Computed properties of Co2BC3 (Fmmm)

Co2BC3 was modelled from RuB2 (Pmmn) by replacing 75% of the B by C in an ordered pattern, then replacing Ru by Co.

Structure relaxed by PBEsol in our DFT code. Also run on that structure: SCAN+rVV10 (VASP). Relaxed separately: the hybrid HSE12s (our DFT code).

Computing times, on virtual CPUs of a shared AMD EPYC server
Method | k-points | One run
PBEsol (our DFT code) | 7×7×7 | 92 s on 1 CPU
SCAN+rVV10 (VASP) | 7×7×7 | not given
r2SCAN (our DFT code) | 7×7×7 | 63 s on 1 CPU
HSE12s (our DFT code) | 7×7×7 | 78 s on 8 CPUs
PBEsol+DMFT (w2dynamics) | 8×8×8 | not given
One run is the wall time to compute the 12-atom cell from scratch, at fixed geometry with those k-points, plus any analysis of its bands, orbitals and charges, which differs between methods. DMFT's k-points and times are for primitive cells, which can have fewer atoms, and one run covers its bands and all the iterations of its loop.

A machine-learned potential finds that this structure, once disturbed, distorts and gains at least 23 meV per atom. The formation energy's elemental references include diamond-cubic C. HSE12s tends to make a metal's bands too wide and its moments too large, so a GGA is often nearer to measurement. HSE12s is a refit of the screened hybrid HSE06, with more exact exchange of half the range. SCAN+rVV10 is the meta-GGA SCAN with nonlocal correlation for dispersion forces. Bulk Co2BC3 was computed with parallel spins. At its relaxed geometry under PBEsol, one antiparallel start ends within 15 meV per magnetic atom, so the true order is left open.

Orthorhombic, Fmmm (No. 69), with a = 5.216 Å, b = 7.768 Å, c = 9.025 Å
C 16n (0.239, 0, 0.081), 8i (0, 0, 0.165)
B 8i (0, 0, 0.337)
Co 8e (1/4, 1/4, 0), 8c (0, 1/4, 1/4)

Formation energy (eV/atom): PBEsol gives 0.276
Spin moment per atom (μB): PBEsol gives 0.04, HSE12s gives 0.58, SCAN+rVV10 gives 0.39
Volume per atom (Å³): PBEsol gives 7.62
Bulk modulus (GPa): PBEsol gives 260

It has no band gap in PBEsol, and the states at the Fermi level are mainly Co d. It has none in HSE12s either. With 10×10×10 k-points in place of 7×7×7, PBEsol gives a spin moment per atom of 0.09 μB. The machine-learned potential SevenNet-l3i5 has no result, as it relaxes the parent to another structure. Dynamical mean-field theory (PBEsol+DMFT in w2dynamics; U = 7.3 eV and J = 0.88 eV on Co d) describes the paramagnet at 600 K. Such results depend on U and J. The paramagnet is a Fermi liquid. It has a mass enhancement of 1.9 and no large unscreened d moment.

At 0 K, PBEsol finds no imaginary vibration at the zone centre, though r2SCAN in our DFT code finds it unstable against strain. In PBEsol it is unstable against its elements.